Relaxed structures: PtZnO2

Biaxial strain was applied to PtZnO2 in the (001) plane. Positive strain is tensile. Indices refer to the conventional cell of the ordered crystal (P4/nmm). The atoms and the rest of the lattice relaxed, so that the only stress is the imposed one.

PtZnO2 (P4/nmm), -0.75% biaxial strain in the (001) plane, relaxed in rev-vdW-DF2 (VASP):
{"group": "P4/nmm", "origin": 2, "cell": {"a": 3.971, "c": 6.22}, "sites": [["O", "4f", 0.25, 0.75, 0.268], ["Pt", "2c", 0.25, 0.25, 0.196], ["Zn", "2c", 0.25, 0.25, 0.6256]]}

PtZnO2 (P4/nmm), -1.5% biaxial strain in the (001) plane, relaxed in rev-vdW-DF2 (VASP):
{"group": "P4/nmm", "origin": 2, "cell": {"a": 3.941, "c": 6.261}, "sites": [["O", "4f", 0.25, 0.75, 0.2685], ["Pt", "2c", 0.25, 0.25, 0.1957], ["Zn", "2c", 0.25, 0.25, 0.6214]]}

PtZnO2 (P4/nmm), -2.25% biaxial strain in the (001) plane, relaxed in rev-vdW-DF2 (VASP):
{"group": "P4/nmm", "origin": 2, "cell": {"a": 3.911, "c": 6.3}, "sites": [["O", "4f", 0.25, 0.75, 0.2689], ["Pt", "2c", 0.25, 0.25, 0.1951], ["Zn", "2c", 0.25, 0.25, 0.6178]]}

PtZnO2 (P4/nmm), -2.25% biaxial strain in the (001) plane, other dimensions held, relaxed in rev-vdW-DF2 (VASP):
{"group": "P4/nmm", "origin": 2, "cell": {"a": 3.911, "c": 6.185}, "sites": [["O", "4f", 0.25, 0.75, 0.2664], ["Pt", "2c", 0.25, 0.25, 0.1909], ["Zn", "2c", 0.25, 0.25, 0.6195]]}
